Relaxed structures: CaInVF6

In CaInVF6, every Ca atom was replaced by Sr or Ba. Each began in the structure of CaInVF6, and the atoms and the lattice relaxed within its symmetry.

SrInVF6 (P312), spin-polarized, relaxed in PBEsol (VASP):
{"group": "P312", "cell": {"a": 5.926, "c": 5.367}, "sites": [["F", "6l", 0.3899, 0.0657, 0.7968], ["In", "1d", "1/3", "2/3", 0.5], ["Sr", "1a", 0, 0, 0], ["V", "1e", "2/3", "1/3", 0]]}

SrInVF6 (P312), spin-polarized, relaxed in r2SCAN (VASP):
{"group": "P312", "cell": {"a": 5.99, "c": 5.309}, "sites": [["F", "6l", 0.3901, 0.0661, 0.796], ["In", "1d", "1/3", "2/3", 0.5], ["Sr", "1a", 0, 0, 0], ["V", "1e", "2/3", "1/3", 0]]}

BaInVF6 (P312), spin-polarized, unstable to distortion according to a learned potential, relaxed in PBEsol (VASP):
{"group": "P312", "cell": {"a": 6.142, "c": 5.244}, "sites": [["Ba", "1a", 0, 0, 0], ["F", "6l", 0.4048, 0.0707, 0.7908], ["In", "1d", "1/3", "2/3", 0.5], ["V", "1e", "2/3", "1/3", 0]]}

BaInVF6 (P312), spin-polarized, unstable to distortion according to a learned potential, relaxed in r2SCAN (VASP):
{"group": "P312", "cell": {"a": 6.235, "c": 5.107}, "sites": [["Ba", "1a", 0, 0, 0], ["F", "6l", 0.4053, 0.0724, 0.7872], ["In", "1d", "1/3", "2/3", 0.5], ["V", "1e", "2/3", "1/3", 0]]}

SrInVF6 (P312), held on the lattice of CaInVF6, spin-polarized, relaxed in HSE06 (VASP):
{"group": "P312", "cell": {"a": 5.741, "c": 5.784}, "sites": [["F", "6l", 0.3903, 0.0584, 0.8058], ["In", "1d", "1/3", "2/3", 0.5], ["Sr", "1a", 0, 0, 0], ["V", "1e", "2/3", "1/3", 0]]}

SrInVF6 (P312), held on the lattice of CaInVF6, spin-polarized, relaxed in PBEsol (VASP):
{"group": "P312", "cell": {"a": 5.691, "c": 5.538}, "sites": [["F", "6l", 0.3904, 0.0579, 0.796], ["In", "1d", "1/3", "2/3", 0.5], ["Sr", "1a", 0, 0, 0], ["V", "1e", "2/3", "1/3", 0]]}

SrInVF6 (P312), held on the lattice of CaInVF6, spin-polarized, relaxed in r2SCAN (VASP):
{"group": "P312", "cell": {"a": 5.729, "c": 5.575}, "sites": [["F", "6l", 0.3904, 0.057, 0.7984], ["In", "1d", "1/3", "2/3", 0.5], ["Sr", "1a", 0, 0, 0], ["V", "1e", "2/3", "1/3", 0]]}
